Crystal record: In6As5P (P31m)

This crystal was derived from InP (P63mc) by replacing 83.3% of the P by As in an ordered pattern.

The geometry is from r2SCAN (VASP, 450 eV cutoff) under symmetry constraints. Single-point runs followed with the hybrid HSE06 (VASP). Values from PBEsol (VASP) follow a separate relaxation.

Computing times, on virtual CPUs of a shared Intel Xeon server
Method | k-points | One run
r2SCAN (VASP) | 4×4×4 | 2.5 min on 2 CPUs
PBEsol (VASP) | 4×4×4 | 3.5 min on 1 CPU
r2SCAN+D3(BJ) (VASP) | 4×4×4 | 4.1 min on 2 CPUs
HSE06 (VASP) | 2×2×2 | 4.1 min on 4 CPUs
One run is the wall time to compute the 12-atom cell from scratch, at fixed geometry with those k-points, plus any analysis of its bands, orbitals and charges, which differs between methods.

The formation energy's elemental references include orthorhombic P. The hardness isn't simulated, but is estimated as 0.151 times the shear modulus, by Teter's empirical rule. In tests on known covalent crystals, that was typically within 20% of the measured hardness, and at times 50% off. It leaves out the hardening of real samples by alloying, dopants and other defects.

data_In6As5P
_symmetry_space_group_name_H-M 'P31m'
_symmetry_Int_Tables_number 157
_cell_length_a 7.424
_cell_length_b 7.424
_cell_length_c 7.042
_cell_angle_alpha 90
_cell_angle_beta 90
_cell_angle_gamma 120
loop_
_atom_site_label
_atom_site_fract_x
_atom_site_fract_y
_atom_site_fract_z
As1 0 0.3307 0.3739
As2 0.3333 0.6667 0.8745
P1 0 0 0.8749
In1 0 0.3257 0.9976
In2 0.3333 0.6667 0.4983
In3 0 0 0.5097

At 0 K, PBEsol finds no imaginary vibration at the zone centre.

Band gap (eV): r2SCAN gives 0.28, HSE06 gives 0.61, PBEsol gives 0.00
Formation energy (eV/atom): r2SCAN gives −0.381, PBEsol gives −0.188
Volume per atom (Å³): r2SCAN gives 28.01, PBEsol gives 27.75
Bulk modulus (GPa): r2SCAN gives 59, PBEsol gives 57
Vickers hardness estimate (GPa): r2SCAN gives 4.5, PBEsol gives 3.9

The r2SCAN gap is so narrow that the bands may be crossed or inverted. The tight-binding model GFN1-xTB disagrees on the Vickers hardness estimate, giving 2.3 GPa.